Relaxed structures: CdZrO3

A uniaxial stress strained CdZrO3 along [1-100]. Positive strain is tensile. Indices refer to the conventional cell of the ordered crystal (R3c). The atoms and the rest of the lattice relaxed, so that the only stress is the imposed one.

CdZrO3 (R3c), -3% uniaxial strain along [1-100], relaxed in PBEsol (Quantum ESPRESSO):
{"group": "Cc", "cell": {"a": 9.322, "b": 5.609, "c": 5.78, "beta": 122.29}, "sites": [["Cd", "4a", 0.38, 0.2537, 0.8857], ["O", "4a", 0.0313, 0.4577, 0.2703], ["O", "4a", 0.1426, 0.0644, 0.7683], ["O", "4a", 0.346, 0.3634, 0.2697], ["Zr", "4a", 0.1001, 0.2487, 0.056]]}

CdZrO3 (R3c), -1.5% uniaxial strain along [1-100], relaxed in PBEsol (Quantum ESPRESSO):
{"group": "Cc", "cell": {"a": 9.466, "b": 5.579, "c": 5.786, "beta": 122.93}, "sites": [["Cd", "4a", 0.3784, 0.2519, 0.8832], ["O", "4a", 0.0313, 0.4558, 0.2707], ["O", "4a", 0.1425, 0.0652, 0.7693], ["O", "4a", 0.3465, 0.3623, 0.2702], ["Zr", "4a", 0.1012, 0.2493, 0.0565]]}

CdZrO3 (R3c), +1.5% uniaxial strain along [1-100], relaxed in PBEsol (Quantum ESPRESSO):
{"group": "Cc", "cell": {"a": 9.754, "b": 5.516, "c": 5.804, "beta": 124.19}, "sites": [["Cd", "4a", 0.3758, 0.248, 0.879], ["O", "4a", 0.0309, 0.4529, 0.2701], ["O", "4a", 0.1429, 0.0658, 0.7723], ["O", "4a", 0.3471, 0.3609, 0.2711], ["Zr", "4a", 0.1034, 0.2507, 0.0575]]}

CdZrO3 (R3c), +3% uniaxial strain along [1-100], relaxed in PBEsol (Quantum ESPRESSO):
{"group": "Cc", "cell": {"a": 9.898, "b": 5.484, "c": 5.817, "beta": 124.8}, "sites": [["Cd", "4a", 0.3747, 0.2458, 0.8772], ["O", "4a", 0.0303, 0.452, 0.2689], ["O", "4a", 0.1434, 0.0657, 0.7743], ["O", "4a", 0.3472, 0.3607, 0.2715], ["Zr", "4a", 0.1045, 0.2515, 0.0581]]}

CdZrO3 (R3c), +3% uniaxial strain along [1-100], other dimensions held, relaxed in PBEsol (Quantum ESPRESSO):
{"group": "Cc", "cell": {"a": 9.898, "b": 5.548, "c": 5.847, "beta": 124.35}, "sites": [["Cd", "4a", 0.3762, 0.2473, 0.8809], ["O", "4a", 0.0309, 0.4532, 0.2684], ["O", "4a", 0.1426, 0.0646, 0.7724], ["O", "4a", 0.3462, 0.3602, 0.2708], ["Zr", "4a", 0.104, 0.2511, 0.0575]]}
